Monoclinic Ti3Si4Ge2 from first principles

This crystal was modelled from VSi2 (P6222) by replacing 33.3% of the Si by Ge in an ordered pattern, then replacing V by Ti.

We optimised the atoms and lattice with plane-wave r2SCAN in VASP, keeping the symmetry. For comparison we relaxed it with PBEsol (GPAW) and the machine-learned potential PET-OMAD-S.

Computing times, on virtual CPUs of a shared Intel Xeon server
Method | k-points | One run
r2SCAN (VASP) | 9×9×5 | not given
r2SCAN (GPAW) | 9×9×5 | 4.7 min on 8 CPUs
PBEsol (GPAW) | 9×9×5 | 4 min on 4 CPUs
SCAN+rVV10 (VASP) | 9×9×5 | not given
PET-OMAD-S | n/a | under 1 s on 1 CPU
One run is the wall time to compute the 9-atom cell from scratch, at fixed geometry with those k-points, plus any analysis of its bands, orbitals and charges, which differs between methods.

The density of states is a broadened average over interpolated bands, and can be 20% or more from the value at the Fermi level itself.

Property | Method and value
Formation energy (eV/atom) | r2SCAN gives −0.445, PBEsol gives −0.587, PET-OMAD-S gives −0.589
Volume per atom (Å³) | r2SCAN gives 14.60, PBEsol gives 14.41, PET-OMAD-S gives 14.34
Bulk modulus (GPa) | PET-OMAD-S gives 131
Density of states at E_F (states/eV per atom) | r2SCAN gives 0.38, PBEsol gives 0.41

It has no band gap in r2SCAN, and the states at the Fermi level are mainly Ti d.

At 0 K, PET-OMAD-S finds no imaginary vibration in a supercell of 72 atoms.

The crystal is monoclinic (C2). Its primitive cell in extended XYZ format, in Å:
9
Lattice="4.7782 0.0013 -0.0004 -2.3879 4.1387 -0.0004 -0.0005 -0.0009 6.6435" pbc="T T T"
Ge 0.003 1.356 6.635
Ge 1.217 3.458 4.436
Si 3.603 0.68 2.214
Si 2.417 2.796 0.033
Si -1.234 3.472 2.214
Si 1.177 0.648 4.396
Ti 2.382 0.01 0.013
Ti 1.201 2.066 2.214
Ti 3.573 2.072 4.415